Relaxed structures: BaTe

The outermost plane of Ba on both faces of a (110) film of BaTe was replaced by Ca, Sr or Pb. The film has 8 atoms in its cell. They relaxed, at the in-plane lattice that an earlier step gave it.

A (110) film of BaTe, about 10 Å thick, relaxed in PBEsol (Quantum ESPRESSO):
8
Lattice="6.9535 0 0 0 4.9169 0 0 0 20.3705" pbc="T T F"
Te 0 2.458 6.52
Ba 3.477 2.458 6.689
Ba 0 0 8.829
Te 3.477 0 8.94
Te 0 2.458 11.431
Ba 3.477 2.458 11.541
Ba 0 0 13.681
Te 3.477 0 13.85

A (110) film of BaTe, about 10 Å thick, with Ca for the outermost Ba, relaxed in PBEsol (Quantum ESPRESSO):
8
Lattice="6.9535 0 0 0 4.9169 0 0 0 20.3486" pbc="T T F"
Te 0 2.458 6.61
Ca 3.477 2.458 7.014
Ba 0 0 8.82
Te 3.477 0 8.825
Te 0 2.458 11.524
Ba 3.477 2.458 11.529
Ca 0 0 13.335
Te 3.477 0 13.738

A (110) film of BaTe, about 10 Å thick, with Sr for the outermost Ba, relaxed in PBEsol (Quantum ESPRESSO):
8
Lattice="6.9535 0 0 0 4.9169 0 0 0 20.3486" pbc="T T F"
Te 0 2.458 6.541
Sr 3.477 2.458 6.86
Ba 0 0 8.806
Te 3.477 0 8.899
Te 0 2.458 11.45
Ba 3.477 2.458 11.543
Sr 0 0 13.488
Te 3.477 0 13.808

A (110) film of BaTe, about 10 Å thick, with Pb for the outermost Ba, relaxed in PBEsol (Quantum ESPRESSO):
8
Lattice="6.9535 0 0 0 4.9169 0 0 0 20.3486" pbc="T T F"
Te 0 2.458 6.569
Pb 3.477 2.458 7.013
Ba 0 0 8.743
Te 3.477 0 8.918
Te 0 2.458 11.43
Ba 3.477 2.458 11.605
Pb 0 0 13.336
Te 3.477 0 13.779
